Crystal record: Ba2ZnSi (R3m)

Ba2ZnSi was built from Ba2AuSi (R3m) by replacing Au by Zn.

The geometry is from r2SCAN (500 eV cutoff) under symmetry constraints. Values from PBEsol follow a separate relaxation.

Computing times, on virtual CPUs of a shared AMD EPYC server
Method | k-points | One run
r2SCAN | 9×9×9 | 59 s on 1 CPU
PBEsol | 9×9×9 | 54 s on 1 CPU
r2SCAN+SOC | 9×9×9 | 3 min on 1 CPU
HSE06 | 7×7×7 | 54 s on 4 CPUs
One run is the wall time to compute the 4-atom cell from scratch, at fixed geometry with those k-points, plus any analysis of its bands, orbitals and charges, which differs between methods.

The plasma energy is the unscreened one, from the bands' slopes on the Fermi surface, which was sampled on a fine grid of its own, and not on the k-mesh. It is not the plasmon's energy, which is shifted by transitions between bands. Among metals that have been measured, Drude fits to optical data mostly come within 10% of such values for simple and noble metals. They are up to about 40% lower for transition metals and their compounds, and lower still for strongly correlated ones. The mean over directions is a root mean square. The resistivity is only the part that phonons cause in a perfect, ordered crystal, by the Boltzmann equation with harmonic phonons and no thermal expansion. In tests, half of 74 compounds measured 1.1 to 2 times r2SCAN's value, or 1.2 to 2.1 times PBEsol's, in part from their defects. A quarter measured more, carbides often several times as much, and a few about a third less than was computed. The mean over directions is the inverse of the mean conductivity, and is near a polycrystal's value.

The crystal is trigonal (R3m). Its primitive cell in POSCAR format:
Ba2ZnSi
1.0
-4.3548 0 0
2.1774 -3.7714 0
2.1774 1.2571 9.0652
Si Ba Zn
1 2 1
Direct
0.4963 0.2482 0.7445
0.0025 0.0013 0.0038
0.6572 0.8286 0.4857
0.163 0.5815 0.7444

At 0 K, r2SCAN finds no imaginary vibration in a supercell of 256 atoms, though the machine-learned potential PET-OMAD-S finds almost no stiffness against one strain.

Method | Formation energy (eV/atom) | Volume per atom (Å³) | Resistivity from phonons at 300 K (mean over directions), in μΩ cm | Drude plasma energy (mean over directions), in eV
r2SCAN | −0.372 | 37.22 | n/a | 1.91
PBEsol | −0.330 | 35.21 | 72.4 | 2.30

It has no band gap in r2SCAN. It has none in HSE06 either.